Co4Al3 (I4/mmm)

This crystal was built from Fe4Al3 (I4/mmm) by replacing Fe by Co.

VASP relaxed the cell in PBEsol, with PBE PAW potentials (Al, Co), a 500 eV cutoff, Gaussian smearing of 0.1 eV. A copy was also relaxed with the machine-learned potential PET-OMat-S and r2SCAN (VASP).

Computing times, on virtual CPUs of a shared Intel Xeon server
Method | k-points | One run
PBEsol (VASP) | 12×12×12 | not given
r2SCAN (VASP) | 12×12×12 | not given
HLE17 (VASP) | 12×12×12 | not given
PET-OMat-S | n/a | under 1 s on 1 CPU
PBEsol+DMFT (w2dynamics) | 12×12×12 | 9.7 min on 8 CPUs
One run is the wall time to compute the 7-atom cell from scratch, at fixed geometry with those k-points, plus any analysis of its bands, orbitals and charges, which differs between methods. DMFT's k-points and times are for primitive cells, which can have fewer atoms, and one run covers its bands and all the iterations of its loop.

The density of states is a broadened average over interpolated bands, and can be 20% or more from the value at the Fermi level itself. Bulk Co4Al3 was computed with parallel spins. At its relaxed geometry under PBEsol, the lower of two antiparallel starts ends within 15 meV per magnetic atom, so the true order is left open.

Formation energy (eV/atom): PBEsol gives −0.239, PET-OMat-S gives −0.253, r2SCAN gives −0.270
Spin moment per atom (μB): PBEsol gives 0.67, r2SCAN gives 0.82
Volume per atom (Å³): PBEsol gives 11.77, PET-OMat-S gives 12.19, r2SCAN gives 12.09
Bulk modulus (GPa): PET-OMat-S gives 143
Density of states at E_F (states/eV per atom): PBEsol gives 1.05, r2SCAN gives 0.55

It has no band gap in PBEsol, and the states at the Fermi level are mainly Co d. In Quantum ESPRESSO, PBEsol gives a spin moment per atom of 0.73 μB. The force field EAM has no result, as it relaxes the crystal to another structure. Dynamical mean-field theory (PBEsol+DMFT in w2dynamics; U = 7.3 eV and J = 0.88 eV on Co d) describes the paramagnet at 600 K. Such results depend on U and J. The paramagnet is a metal whose quasiparticles are damped, so its mass enhancement is rough. It has a mass enhancement of 2.4 and no large unscreened d moment.

At 0 K, PET-OMat-S finds no imaginary vibration in a supercell of 28 atoms.

The crystal is tetragonal (I4/mmm). Its primitive cell in POSCAR format:
Co4Al3
1.0
0 -2.8946 0
-2.8946 0 0
1.4473 -1.4473 -9.8343
Al Co
3 4
Direct
0 0 0
0.2965 0.7035 0.407
0.7035 0.2965 0.593
0.1406 0.8594 0.7187
0.8594 0.1406 0.2813
0.4303 0.5697 0.1394
0.5697 0.4303 0.8606